Relaxed structures: NbSi3C4

Films of NbSi3C4 with (11-20) faces were cut to different thicknesses. Each has the bulk's composition, and bare surfaces. Indices refer to the conventional cell of the ordered crystal (P3m1). The in-plane lattice was held at the bulk's, and all atoms relaxed.

The (11-20) surface of NbSi3C4 (P3m1), 4.7 Å film, relaxed in PBEsol (VASP):
24
Lattice="10.607 0 0 0 5.4164 0 0 0 16.1274" pbc="T T F"
C 10.298 1.36 6.384
C 5.319 0.76 6.494
Nb 0.679 3.038 6.507
C 7.902 4.489 6.554
Si 3.544 0.763 6.732
C 2.519 2.262 6.694
Si 6.126 4.598 6.748
Si 8.667 0.7 6.764
Nb 0.815 0.672 8.064
Si 5.966 1.657 8.064
C 7.861 1.799 8.064
Si 3.351 3.304 8.064
C 5.299 3.426 8.064
Si 8.559 3.588 8.064
C 10.435 4.122 8.064
C 2.782 5.07 8.064
Si 8.667 0.7 9.364
Si 3.544 0.763 9.395
C 2.519 2.262 9.433
Si 6.126 4.598 9.38
C 5.319 0.76 9.633
Nb 0.679 3.038 9.621
C 7.902 4.489 9.574
C 10.298 1.36 9.744

The (11-20) surface of NbSi3C4 (P3m1), 6.3 Å film, relaxed in PBEsol (VASP):
32
Lattice="10.607 0 0 0 5.4164 0 0 0 17.6911" pbc="T T F"
C 10.419 0.976 6.355
C 5.299 0.848 6.511
Nb 0.648 2.758 6.46
C 7.827 4.523 6.607
C 2.627 2.545 6.672
Si 8.698 0.669 6.796
Si 3.549 1.007 6.81
Si 6.076 4.678 6.81
Si 5.987 1.764 7.98
C 7.887 1.778 8.048
Si 3.415 3.529 8.046
Si 8.491 3.568 8.033
C 10.354 3.823 7.97
Nb 0.701 0.223 8.087
C 5.33 3.536 8.063
C 2.81 5.299 8.054
Si 3.415 0.821 9.645
C 5.33 0.828 9.628
C 2.81 2.591 9.637
Nb 0.701 2.932 9.604
C 7.887 4.487 9.643
Si 8.491 0.86 9.658
C 10.354 1.115 9.721
Si 5.987 4.472 9.711
Si 6.076 1.97 10.881
Si 8.698 3.377 10.895
Si 3.549 3.715 10.881
C 2.627 5.253 11.02
C 7.827 1.815 11.084
Nb 0.648 0.05 11.231
C 5.299 3.557 11.18
C 10.419 3.684 11.337

The (11-20) surface of NbSi3C4 (P3m1), 7.8 Å film, relaxed in PBEsol (VASP):
40
Lattice="10.607 0 0 0 5.4164 0 0 0 19.2548" pbc="T T F"
C 10.408 0.969 6.32
Nb 0.647 2.758 6.427
C 5.307 0.868 6.514
C 7.829 4.53 6.606
C 2.613 2.546 6.669
Si 8.685 0.682 6.793
Si 3.561 1.02 6.827
Si 6.079 4.695 6.799
Nb 0.69 0.172 8.001
Si 5.982 1.765 8.018
Si 8.494 3.586 8.046
C 10.382 3.765 7.977
C 7.885 1.798 8.061
Si 3.406 3.533 8.067
C 5.32 3.541 8.053
C 2.818 5.312 8.086
Si 3.452 0.851 9.627
C 5.379 0.876 9.627
Si 8.48 0.864 9.627
C 10.35 1.03 9.627
C 2.847 2.642 9.627
Nb 0.714 2.835 9.627
Si 5.974 4.473 9.627
C 7.884 4.457 9.627
Si 5.982 1.765 11.237
C 7.885 1.798 11.194
Si 3.406 3.533 11.188
C 5.32 3.541 11.202
Si 8.494 3.586 11.209
C 2.818 5.312 11.169
Nb 0.69 0.172 11.253
C 10.382 3.765 11.278
Si 3.561 1.02 12.428
Si 8.685 0.682 12.462
Si 6.079 4.695 12.456
C 2.613 2.546 12.586
C 7.829 4.53 12.649
C 5.307 0.868 12.741
Nb 0.647 2.758 12.828
C 10.408 0.969 12.935
